Relaxed structures: TiFeSn

Superlattices of TiFeSn and TiNiSn were built with (001) interfaces. Each has n planes of Fe and then n of Ni, and n was varied. Each stands free: its atoms and lattice relaxed, so the two kinds of layer share one in-plane lattice. The two pure crystals are given unstrained, in the same structure.

TiFeSn (F-43m), spin-polarized, relaxed in PBE (GPAW):
{"group": "F-43m", "cell": {"a": 6.037}, "sites": [["Fe", "4d", 0.25, 0.25, 0.75], ["Sn", "4b", 0, 0, 0.5], ["Ti", "4a", 0, 0, 0]]}

Ti2FeNiSn2 (P-4m2), 2 + 2 superlattice, spin-polarized, relaxed in PBE (GPAW):
{"group": "P-4m2", "cell": {"a": 4.233, "c": 11.997}, "sites": [["Fe", "2g", 0, 0.5, 0.8731], ["Ni", "2g", 0, 0.5, 0.3777], ["Sn", "1a", 0, 0, 0], ["Sn", "1d", 0, 0, 0.5], ["Sn", "2f", 0.5, 0.5, 0.2515], ["Ti", "1b", 0.5, 0.5, 0], ["Ti", "1c", 0.5, 0.5, 0.5], ["Ti", "2e", 0, 0, 0.2513]]}
